Relaxed structures: Sr3Au2Ge2

The outermost plane of Sr on both faces of a (001) film of Sr3Au2Ge2 was replaced by Na, Ca or Ba. The film has 14 atoms in its cell. They relaxed, at the in-plane lattice that an earlier step gave it.

A (001) film of Sr3Au2Ge2, about 14 Å thick (on the ordered crystal's own axes), relaxed in PBEsol (GPAW):
14
Lattice="4.6583 0 0 -2.3292 5.6456 0 0 0 25.4129" pbc="T T F"
Sr 2.329 5.176 6.381
Ge 2.329 1.955 6.642
Au 2.329 0.216 8.415
Sr 0 2.522 9.061
Au 2.329 4.757 9.585
Sr 0 5.609 11.6
Ge 2.329 3.23 11.704
Ge 2.329 4.726 13.709
Sr 0 2.347 13.813
Au 2.329 3.2 15.828
Sr 0 5.435 16.352
Au 0 2.095 16.998
Ge 0 0.356 18.771
Sr 2.329 2.781 19.032

A (001) film of Sr3Au2Ge2, about 14 Å thick (on the ordered crystal's own axes), with Na for the outermost Sr, relaxed in PBEsol (GPAW):
14
Lattice="4.6583 0 0 -2.3292 5.6456 0 0 0 25.6402" pbc="T T F"
Na 0 0.184 6.634
Ge 2.329 2.482 7.49
Au 2.329 0.193 8.551
Au 2.329 4.326 9.371
Sr 0 2.207 9.665
Sr 0 5.488 11.661
Ge 2.329 3.21 11.798
Ge 2.329 4.747 13.842
Sr 0 2.468 13.979
Sr 2.329 0.104 15.975
Au 2.329 3.63 16.269
Au 0 2.117 17.089
Ge 2.329 5.474 18.151
Na 2.329 2.127 19.006

A (001) film of Sr3Au2Ge2, about 14 Å thick (on the ordered crystal's own axes), with Ca for the outermost Sr, relaxed in PBEsol (GPAW):
14
Lattice="4.6583 0 0 -2.3292 5.6456 0 0 0 25.6402" pbc="T T F"
Ca 2.329 5.159 6.708
Ge 2.329 1.97 6.773
Au 2.329 0.199 8.499
Sr 0 2.51 9.2
Au 2.329 4.741 9.702
Sr 0 5.61 11.704
Ge 2.329 3.222 11.827
Ge 2.329 4.735 13.814
Sr 0 2.347 13.937
Au 2.329 3.215 15.938
Sr 0 5.447 16.441
Au 0 2.111 17.141
Ge 0 0.341 18.868
Ca 2.329 2.798 18.933

A (001) film of Sr3Au2Ge2, about 14 Å thick (on the ordered crystal's own axes), with Ba for the outermost Sr, relaxed in PBEsol (GPAW):
14
Lattice="4.6583 0 0 -2.3292 5.6456 0 0 0 25.6402" pbc="T T F"
Ba 2.329 5.251 6.294
Ge 2.329 2.037 6.829
Au 2.329 0.232 8.555
Sr 0 2.533 9.2
Au 2.329 4.765 9.684
Sr 0 5.6 11.725
Ge 2.329 3.235 11.807
Ge 2.329 4.721 13.833
Sr 0 2.357 13.915
Au 2.329 3.192 15.956
Sr 0 5.424 16.44
Au 0 2.079 17.085
Ge 0 0.274 18.811
Ba 2.329 2.706 19.347
